Relaxed structures: Si4GeC3

A uniaxial stress strained Si4GeC3 along [111]. Positive strain is tensile. Indices refer to the conventional cell of the ordered crystal (P-43m). The atoms and the rest of the lattice relaxed, so that the only stress is the imposed one.

Si4GeC3 (P-43m), relaxed in PW91 (SIESTA):
{"group": "P-43m", "cell": {"a": 4.718}, "sites": [["C", "3c", 0, 0.5, 0.5], ["Ge", "1a", 0, 0, 0], ["Si", "4e", 0.2728, 0.2728, 0.2728]]}

Si4GeC3 (P-43m), -2% uniaxial strain along [111], relaxed in PBE (VASP):
{"group": "R3m", "cell": {"a": 6.649, "c": 7.953}, "sites": [["C", "9b", 0.0005, 0.5002, 0.7506], ["Ge", "3a", 0, 0, 0.7527], ["Si", "3a", 0, 0, 0.476], ["Si", "9b", 0.1823, 0.3646, 0.8398]]}

Si4GeC3 (P-43m), -2% uniaxial strain along [111], relaxed in r2SCAN (VASP):
{"group": "R3m", "cell": {"a": 6.62, "c": 7.92}, "sites": [["C", "9b", 0.0005, 0.5003, 0.7505], ["Ge", "3a", 0, 0, 0.7526], ["Si", "3a", 0, 0, 0.4764], ["Si", "9b", 0.182, 0.364, 0.8398]]}

Si4GeC3 (P-43m), -2% uniaxial strain along [111], relaxed in PW91 (SIESTA):
{"group": "R3m", "cell": {"a": 6.693, "c": 8.008}, "sites": [["C", "9b", 0.0004, 0.5002, 0.7505], ["Ge", "3a", 0, 0, 0.7526], ["Si", "3a", 0, 0, 0.4763], ["Si", "9b", 0.1822, 0.3644, 0.8398]]}

Si4GeC3 (P-43m), -1% uniaxial strain along [111], relaxed in PBE (VASP):
{"group": "R3m", "cell": {"a": 6.637, "c": 8.034}, "sites": [["C", "9b", 0.0002, 0.5001, 0.7503], ["Ge", "3a", 0, 0, 0.7514], ["Si", "3a", 0, 0, 0.4765], ["Si", "9b", 0.1822, 0.3643, 0.8404]]}

Si4GeC3 (P-43m), -1% uniaxial strain along [111], relaxed in r2SCAN (VASP):
{"group": "R3m", "cell": {"a": 6.609, "c": 8.001}, "sites": [["C", "9b", 0.0003, 0.5001, 0.7502], ["Ge", "3a", 0, 0, 0.7513], ["Si", "3a", 0, 0, 0.477], ["Si", "9b", 0.1818, 0.3636, 0.8403]]}

Si4GeC3 (P-43m), -1% uniaxial strain along [111], relaxed in PW91 (SIESTA):
{"group": "R3m", "cell": {"a": 6.683, "c": 8.09}, "sites": [["C", "9b", 0.0002, 0.5001, 0.7502], ["Ge", "3a", 0, 0, 0.7513], ["Si", "3a", 0, 0, 0.4768], ["Si", "9b", 0.182, 0.364, 0.8404]]}

Si4GeC3 (P-43m), +1% uniaxial strain along [111], relaxed in PBE (VASP):
{"group": "R3m", "cell": {"a": 6.615, "c": 8.196}, "sites": [["C", "9b", 0.0002, 0.5001, 0.7502], ["Ge", "3a", 0, 0, 0.7513], ["Si", "3a", 0, 0, 0.0226], ["Si", "9b", 0.0304, 0.5152, 0.9918]]}

Si4GeC3 (P-43m), +1% uniaxial strain along [111], relaxed in r2SCAN (VASP):
{"group": "R3m", "cell": {"a": 6.589, "c": 8.162}, "sites": [["C", "9b", 0.0002, 0.5001, 0.7502], ["Ge", "3a", 0, 0, 0.7512], ["Si", "3a", 0, 0, 0.0221], ["Si", "9b", 0.0297, 0.5149, 0.9921]]}

Si4GeC3 (P-43m), +1% uniaxial strain along [111], relaxed in PW91 (SIESTA):
{"group": "R3m", "cell": {"a": 6.662, "c": 8.253}, "sites": [["C", "9b", 0.0002, 0.5001, 0.7502], ["Ge", "3a", 0, 0, 0.7512], ["Si", "3a", 0, 0, 0.0224], ["Si", "9b", 0.0301, 0.5151, 0.9919]]}

Si4GeC3 (P-43m), +2% uniaxial strain along [111], relaxed in PBE (VASP):
{"group": "R3m", "cell": {"a": 6.605, "c": 8.277}, "sites": [["C", "9b", 0.0004, 0.5002, 0.7503], ["Ge", "3a", 0, 0, 0.7524], ["Si", "3a", 0, 0, 0.0224], ["Si", "9b", 0.0302, 0.5151, 0.9914]]}

Si4GeC3 (P-43m), +2% uniaxial strain along [111], relaxed in r2SCAN (VASP):
{"group": "R3m", "cell": {"a": 6.58, "c": 8.243}, "sites": [["C", "9b", 0.0004, 0.5002, 0.7502], ["Ge", "3a", 0, 0, 0.7523], ["Si", "3a", 0, 0, 0.0218], ["Si", "9b", 0.0295, 0.5148, 0.9918]]}

Si4GeC3 (P-43m), +2% uniaxial strain along [111], relaxed in PW91 (SIESTA):
{"group": "R3m", "cell": {"a": 6.652, "c": 8.335}, "sites": [["C", "9b", 0.0003, 0.5002, 0.2502], ["Ge", "3a", 0, 0, 0.2524], ["Si", "3a", 0, 0, 0.5222], ["Si", "9b", 0.0299, 0.5149, 0.4915]]}

Si4GeC3 (P-43m), +2% uniaxial strain along [111], other dimensions held, relaxed in PBE (VASP):
{"group": "R3m", "cell": {"a": 6.626, "c": 8.277}, "sites": [["C", "9b", 0.0003, 0.5002, 0.2503], ["Ge", "3a", 0, 0, 0.2521], ["Si", "3a", 0, 0, 0.5223], ["Si", "9b", 0.0301, 0.515, 0.4916]]}

Si4GeC3 (P-43m), +2% uniaxial strain along [111], other dimensions held, relaxed in r2SCAN (VASP):
{"group": "R3m", "cell": {"a": 6.599, "c": 8.243}, "sites": [["C", "9b", 0.0004, 0.5002, 0.2502], ["Ge", "3a", 0, 0, 0.252], ["Si", "3a", 0, 0, 0.5217], ["Si", "9b", 0.0294, 0.5147, 0.4919]]}

Si4GeC3 (P-43m), +2% uniaxial strain along [111], other dimensions held, relaxed in PW91 (SIESTA):
{"group": "R3m", "cell": {"a": 6.672, "c": 8.335}, "sites": [["C", "9b", 0.0003, 0.5001, 0.2502], ["Ge", "3a", 0, 0, 0.2521], ["Si", "3a", 0, 0, 0.5221], ["Si", "9b", 0.0298, 0.5149, 0.4917]]}
